Relaxed structures: Pd4Ni

In Pd4Ni, the spins of the Ni atoms were started parallel, alternating in sign from one plane of Ni to the next, or absent. Indices refer to the conventional cell of the ordered crystal (R-3m). On the cubic axes of the simpler crystal in which Ni and Pd aren't told apart, (0001) is of the type {111} and (11-20) is of the type {110}. The atoms, the lattice and the sizes of the moments relaxed in each state.

Pd4Ni (R-3m), spins ferromagnetic, relaxed in PBEsol (VASP):
{"group": "R-3m", "cell": {"a": 2.711, "c": 32.611}, "sites": [["Ni", "3a", 0, 0, 0], ["Pd", "6c", 0, 0, 0.2015], ["Pd", "6c", 0, 0, 0.3954]]}

Pd4Ni (R-3m), spins ferromagnetic, relaxed in BEEF-vdW (VASP):
{"group": "R-3m", "cell": {"a": 2.787, "c": 33.407}, "sites": [["Ni", "3a", 0, 0, 0], ["Pd", "6c", 0, 0, 0.2016], ["Pd", "6c", 0, 0, 0.395]]}

Pd4Ni (R-3m), spins alternating (0001) planes, relaxed in r2SCAN (VASP):
{"group": "R-3m", "cell": {"a": 2.737, "c": 33.085}, "sites": [["Ni", "3a", 0, 0, 0], ["Pd", "6c", 0, 0, 0.2016], ["Pd", "6c", 0, 0, 0.3949]]}

Pd4Ni (R-3m), spins alternating (0001) planes, relaxed in PBEsol (VASP):
{"group": "R-3m", "cell": {"a": 2.711, "c": 32.625}, "sites": [["Ni", "3a", 0, 0, 0], ["Pd", "6c", 0, 0, 0.2015], ["Pd", "6c", 0, 0, 0.3953]]}

Pd4Ni (R-3m), spins alternating (0001) planes, relaxed in BEEF-vdW (VASP):
{"group": "R-3m", "cell": {"a": 2.786, "c": 33.438}, "sites": [["Ni", "3a", 0, 0, 0], ["Pd", "6c", 0, 0, 0.2017], ["Pd", "6c", 0, 0, 0.3949]]}

Pd4Ni (started in R-3m), spins alternating (11-20) planes, relaxed in r2SCAN (VASP):
{"group": "C2/m", "cell": {"a": 4.751, "b": 2.739, "c": 11.118, "beta": 98.18}, "sites": [["Ni", "2a", 0, 0, 0], ["Pd", "4i", 0.1082, 0.5, 0.8155], ["Pd", "4i", 0.203, 0, 0.6049]]}

Pd4Ni (started in R-3m), spins alternating (11-20) planes, relaxed in PBEsol (VASP):
{"group": "C2/m", "cell": {"a": 4.706, "b": 2.706, "c": 10.971, "beta": 98.39}, "sites": [["Ni", "2a", 0, 0, 0], ["Pd", "4i", 0.1065, 0.5, 0.8139], ["Pd", "4i", 0.202, 0, 0.6046]]}

Pd4Ni (started in R-3m), spins alternating (11-20) planes, relaxed in BEEF-vdW (VASP):
{"group": "C2/m", "cell": {"a": 4.827, "b": 2.788, "c": 11.241, "beta": 98.16}, "sites": [["Ni", "2a", 0, 0, 0], ["Pd", "4i", 0.1082, 0.5, 0.8152], ["Pd", "4i", 0.203, 0, 0.605]]}

Pd4Ni (R-3m), no spin, relaxed in r2SCAN (VASP) (doubtful: two programs disagree under PBEsol):
{"group": "R-3m", "cell": {"a": 2.745, "c": 32.576}, "sites": [["Ni", "3a", 0, 0, 0], ["Pd", "6c", 0, 0, 0.2018], ["Pd", "6c", 0, 0, 0.3946]]}

Pd4Ni (R-3m), no spin, relaxed in PBEsol (VASP) (doubtful: two programs disagree under PBEsol):
{"group": "R-3m", "cell": {"a": 2.71, "c": 32.512}, "sites": [["Ni", "3a", 0, 0, 0], ["Pd", "6c", 0, 0, 0.2015], ["Pd", "6c", 0, 0, 0.3954]]}

Pd4Ni (R-3m), no spin, relaxed in BEEF-vdW (VASP):
{"group": "R-3m", "cell": {"a": 2.787, "c": 33.246}, "sites": [["Ni", "3a", 0, 0, 0], ["Pd", "6c", 0, 0, 0.2017], ["Pd", "6c", 0, 0, 0.395]]}
